Relaxed structures: GdNbO4

The amount of Cu in GdNbO4 was varied, by putting it in place of one Nb atom in cells of 48 and 24 atoms. In each cell the atoms and the lattice relaxed.

Cu substituting for Nb in GdNbO4 (C2/c), 12.5% Cu, spin-polarized, relaxed in PBEsol:
{"group": "C2", "cell": {"a": 15.482, "b": 10.968, "c": 7.757, "beta": 116.37}, "sites": [["Cu", "2b", 0, 0.8938, 0.5], ["Gd", "2a", 0, 0.9466, 0], ["Gd", "2b", 0, 0.443, 0.5], ["Gd", "4c", 0.1225, 0.1777, 0.3773], ["Gd", "4c", 0.1229, 0.6828, 0.8752], ["Gd", "4c", 0.2448, 0.9436, 0.7464], ["Nb", "2a", 0, 0.4143, 0], ["Nb", "4c", 0.124, 0.7148, 0.3727], ["Nb", "4c", 0.1257, 0.2126, 0.8782], ["Nb", "4c", 0.2494, 0.4134, 0.7483], ["O", "4c", 0.0011, 0.8486, 0.2639], ["O", "4c", 0.0054, 0.3439, 0.2345], ["O", "4c", 0.0257, 0.1059, 0.8289], ["O", "4c", 0.0257, 0.6027, 0.3197], ["O", "4c", 0.095, 0.0153, 0.5552], ["O", "4c", 0.1007, 0.5214, 0.0537], ["O", "4c", 0.1164, 0.7801, 0.1355], ["O", "4c", 0.12, 0.2818, 0.6406], ["O", "4c", 0.1206, 0.7835, 0.6055], ["O", "4c", 0.1343, 0.2803, 0.1154], ["O", "4c", 0.1499, 0.5241, 0.6933], ["O", "4c", 0.1513, 0.0225, 0.1979], ["O", "4c", 0.2254, 0.6046, 0.4251], ["O", "4c", 0.226, 0.1041, 0.9297], ["O", "4c", 0.2423, 0.8449, 0.0149], ["O", "4c", 0.2476, 0.3426, 0.5161]]}

Cu substituting for Nb in GdNbO4 (C2/c), 12.5% Cu, spin-polarized, relaxed in r2SCAN:
{"group": "C2", "cell": {"a": 15.721, "b": 11.066, "c": 7.761, "beta": 116.44}, "sites": [["Cu", "2b", 0, 0.8918, 0.5], ["Gd", "2a", 0, 0.9433, 0], ["Gd", "2b", 0, 0.4422, 0.5], ["Gd", "4c", 0.1237, 0.6849, 0.8745], ["Gd", "4c", 0.1243, 0.1825, 0.3739], ["Gd", "4c", 0.2492, 0.9423, 0.7499], ["Nb", "2a", 0, 0.4176, 0], ["Nb", "4c", 0.1231, 0.7131, 0.3722], ["Nb", "4c", 0.125, 0.2108, 0.8764], ["Nb", "4c", 0.2496, 0.9162, 0.2499], ["O", "4c", 0.0001, 0.8459, 0.2641], ["O", "4c", 0.007, 0.3458, 0.2331], ["O", "4c", 0.0254, 0.1062, 0.8228], ["O", "4c", 0.0256, 0.6035, 0.3195], ["O", "4c", 0.0954, 0.0128, 0.5508], ["O", "4c", 0.1002, 0.5224, 0.0543], ["O", "4c", 0.116, 0.2777, 0.6382], ["O", "4c", 0.1188, 0.7808, 0.1381], ["O", "4c", 0.1298, 0.7807, 0.6099], ["O", "4c", 0.1339, 0.281, 0.1125], ["O", "4c", 0.1497, 0.5208, 0.6965], ["O", "4c", 0.1509, 0.0232, 0.1952], ["O", "4c", 0.224, 0.1037, 0.9246], ["O", "4c", 0.225, 0.607, 0.4273], ["O", "4c", 0.243, 0.3463, 0.5157], ["O", "4c", 0.2434, 0.845, 0.0164]]}

Cu substituting for Nb in GdNbO4 (C2/c), 25% Cu, spin-polarized, relaxed in PBEsol:
24
Lattice="0.2708 -5.4936 3.8336 0.1235 5.5145 3.8712 -6.939 0.093 -0.0566" pbc="T T T"
O -2.185 -0.485 0.825
Cu -4.539 1.08 0.896
O -6.016 -0.129 1.039
O -4.598 -2.21 2.477
O -1.152 3.232 2.49
O -4.175 0.426 2.709
Gd -2.501 -1.386 2.891
Nb -5.911 -0.962 2.856
Gd -5.958 4.157 2.857
O -0.764 0.373 3.051
O -0.386 -2.238 3.278
O -3.883 3.274 3.271
O -6.242 2.457 4.441
O -2.864 -3.318 4.479
O -5.72 -0.246 4.63
Gd -0.637 -4.025 4.811
Nb -0.68 1.163 4.823
Gd -4.133 1.526 4.786
O -2.446 -0.294 4.954
O -5.486 -3.042 5.153
O -2.046 2.341 5.195
O -0.415 0.409 6.564
Nb -2.223 -1.035 6.784
O -3.915 0.42 6.871

Cu substituting for Nb in GdNbO4 (C2/c), 25% Cu, spin-polarized, relaxed in r2SCAN:
24
Lattice="0.2598 -5.5527 3.8827 0.1238 5.5431 3.8762 -7.0228 0.0856 -0.0434" pbc="T T T"
O -2.21 -0.484 0.814
Cu -4.579 0.957 0.959
O -6.064 -0.175 1.085
O -4.63 -2.201 2.524
O -1.22 3.255 2.467
O -4.249 0.471 2.74
Gd -2.511 -1.356 2.886
Nb -5.979 -1.014 2.927
Gd -6.053 4.16 2.863
O -0.776 0.379 3.087
O -0.39 -2.255 3.307
O -3.932 3.318 3.28
O -2.923 -3.461 4.5
O -6.341 2.445 4.491
O -5.783 -0.291 4.679
Gd -4.201 1.531 4.835
Gd -0.588 -4.098 4.86
Nb -0.701 1.17 4.863
O -2.504 -0.325 4.995
O -5.568 -3.095 5.199
O -2.079 2.333 5.236
O -0.431 0.394 6.592
Nb -2.288 -1.066 6.821
O -4.013 0.44 6.931
